Relaxed structures: Al3P2As

Films of Al3P2As with (100) faces were cut to different thicknesses. Each has the bulk's composition, and bare surfaces. Indices refer to the conventional cell of the ordered crystal (I-4m2). On the cubic axes of the simpler crystal in which P and As aren't told apart, (100) is of the type {110}. The in-plane lattice was held at the bulk's, and all atoms relaxed.

The (100) surface of Al3P2As (I-4m2), 3.9 Å film, relaxed in PBE (GPAW):
12
Lattice="3.9511 0 0 0 16.7358 0 0 0 14.9739" pbc="T T F"
As 0 12.311 6.116
P 0 1.193 6.364
P 0 6.725 6.441
Al 1.976 0.254 7.228
Al 1.976 11.359 7.172
Al 1.976 5.814 7.337
Al 0 14.182 7.637
Al 0 8.622 7.745
Al 0 2.991 7.802
P 1.976 15.093 8.533
P 1.976 9.561 8.61
As 1.976 3.943 8.858

The (100) surface of Al3P2As (I-4m2), 5.9 Å film, relaxed in PBE (GPAW):
18
Lattice="3.9511 0 0 0 16.7358 0 0 0 16.9479" pbc="T T F"
As 0 12.578 6.22
P 0 1.328 6.344
P 0 7.028 6.344
Al 1.976 0.184 6.899
Al 1.976 5.871 6.869
Al 1.976 11.335 6.882
Al 0 2.467 8.474
As 1.976 3.985 8.474
Al 0 8.168 8.474
P 1.976 9.569 8.474
Al 0 13.728 8.474
P 1.976 15.136 8.474
Al 1.976 0.184 10.049
Al 1.976 5.871 10.079
Al 1.976 11.335 10.066
P 0 1.328 10.604
P 0 7.028 10.604
As 0 12.578 10.728

The (100) surface of Al3P2As (I-4m2), 7.9 Å film, relaxed in PBE (GPAW):
24
Lattice="3.9511 0 0 0 16.7358 0 0 0 18.9218" pbc="T T F"
As 0 12.554 6.246
P 0 1.289 6.288
P 0 7.094 6.334
Al 1.976 5.972 6.932
Al 1.976 0.219 6.982
Al 1.976 11.392 7.058
Al 0 2.574 8.28
As 1.976 4.055 8.437
Al 0 8.253 8.405
Al 0 13.827 8.377
P 1.976 15.199 8.539
P 1.976 9.619 8.6
P 0 1.251 10.322
P 0 6.831 10.383
Al 1.976 5.459 10.545
As 0 12.422 10.485
Al 1.976 16.621 10.517
Al 1.976 10.942 10.642
Al 0 3.025 11.864
Al 0 8.587 11.94
Al 0 14.34 11.989
P 1.976 9.657 12.634
P 1.976 15.462 12.588
As 1.976 4.186 12.675

The (100) surface of Al3P2As (I-4m2), 9.9 Å film, relaxed in PBE (GPAW):
30
Lattice="3.9511 0 0 0 16.7358 0 0 0 20.8957" pbc="T T F"
As 0 12.604 6.209
P 0 1.38 6.362
P 0 7.075 6.352
Al 1.976 5.955 6.926
Al 1.976 0.286 6.989
Al 1.976 11.426 6.985
Al 0 2.585 8.414
Al 0 8.256 8.419
Al 0 13.855 8.361
As 1.976 4.061 8.452
P 1.976 9.62 8.491
P 1.976 15.219 8.487
P 0 1.27 10.448
Al 1.976 5.551 10.448
P 0 6.937 10.448
Al 1.976 10.993 10.448
As 0 12.48 10.448
Al 1.976 16.611 10.448
As 1.976 4.061 12.443
P 1.976 9.62 12.405
P 1.976 15.219 12.408
Al 0 2.585 12.482
Al 0 8.256 12.477
Al 0 13.855 12.535
Al 1.976 0.286 13.906
Al 1.976 11.426 13.911
Al 1.976 5.955 13.97
P 0 1.38 14.534
P 0 7.075 14.544
As 0 12.604 14.687
